Relaxed structures: Cr2PBr2I

In Cr2PBr2I, the spins of the Cr atoms were started parallel, alternating in sign from one plane of Cr to the next, or absent. Indices refer to the conventional cell of the ordered crystal (Pmm2). The atoms, the lattice and the sizes of the moments relaxed in each state.

Cr2PBr2I (Pmm2), spins alternating (010) planes, relaxed in rev-vdW-DF2 (VASP):
{"group": "Pmm2", "cell": {"a": 3.642, "b": 5.278, "c": 7.424}, "sites": [["Br", "1a", 0, 0, 0.3522], ["Br", "1d", 0.5, 0.5, 0.6477], ["Cr", "1b", 0, 0.5, 0.9119], ["Cr", "1c", 0.5, 0, 0.1272], ["I", "1a", 0, 0, 0.8532], ["P", "1d", 0.5, 0.5, 0.1077]]}

Cr2PBr2I (started in Pmm2), spins alternating (110) planes, relaxed in rev-vdW-DF2 (VASP):
{"group": "P2", "cell": {"a": 6.292, "b": 7.498, "c": 6.466, "beta": 110.7}, "sites": [["Br", "2e", 0.2499, 0.3536, 0.7499], ["Br", "2e", 0.25, 0.6421, 0.25], ["Cr", "1a", 0, 0.8679, 0], ["Cr", "1b", 0, 0.0972, 0.5], ["Cr", "1c", 0.5, 0.0978, 0], ["Cr", "1d", 0.5, 0.8679, 0.5], ["I", "2e", 0.25, 0.1426, 0.25], ["P", "2e", 0.25, 0.8963, 0.7501]]}

Cr2PBr2I (Pmm2), no spin, relaxed in rev-vdW-DF2 (VASP):
{"group": "Pmm2", "cell": {"a": 3.541, "b": 4.831, "c": 7.473}, "sites": [["Br", "1a", 0, 0, 0.6599], ["Br", "1d", 0.5, 0.5, 0.3435], ["Cr", "1b", 0, 0.5, 0.0563], ["Cr", "1c", 0.5, 0, 0.8966], ["I", "1a", 0, 0, 0.1686], ["P", "1d", 0.5, 0.5, 0.875]]}
